Relaxed structures: TaMo3Se6Te2

In TaMo3Se6Te2, every Mo atom was replaced by Ti, Sn, W or Re. Each began in the structure of TaMo3Se6Te2, and the atoms and the lattice relaxed within its symmetry.

TaMo3Se6Te2 (P-6m2), relaxed in rev-vdW-DF2 (VASP):
{"group": "P-6m2", "cell": {"a": 3.351, "c": 26.922}, "sites": [["Mo", "1b", 0, 0, 0.5], ["Mo", "2h", "1/3", "2/3", 0.2597], ["Se", "2g", 0, 0, 0.198], ["Se", "2g", 0, 0, 0.3214], ["Se", "2h", "1/3", "2/3", 0.4383], ["Ta", "1a", 0, 0, 0], ["Te", "2h", "1/3", "2/3", 0.0754]]}

TaW3Se6Te2 (P-6m2), relaxed in rev-vdW-DF2 (VASP):
{"group": "P-6m2", "cell": {"a": 3.348, "c": 27.056}, "sites": [["Se", "2g", 0, 0, 0.1977], ["Se", "2g", 0, 0, 0.3213], ["Se", "2h", "1/3", "2/3", 0.4383], ["Ta", "1a", 0, 0, 0], ["Te", "2h", "1/3", "2/3", 0.0751], ["W", "1b", 0, 0, 0.5], ["W", "2h", "1/3", "2/3", 0.2595]]}

TaTi3Se6Te2 (P-6m2), held on the lattice of TaMo3Se6Te2, relaxed in rev-vdW-DF2 (VASP):
{"group": "P-6m2", "cell": {"a": 3.351, "c": 26.909}, "sites": [["Se", "2g", 0, 0, 0.1971], ["Se", "2g", 0, 0, 0.3198], ["Se", "2h", "1/3", "2/3", 0.4386], ["Ta", "1a", 0, 0, 0], ["Te", "2h", "1/3", "2/3", 0.076], ["Ti", "1b", 0, 0, 0.5], ["Ti", "2h", "1/3", "2/3", 0.2588]]}
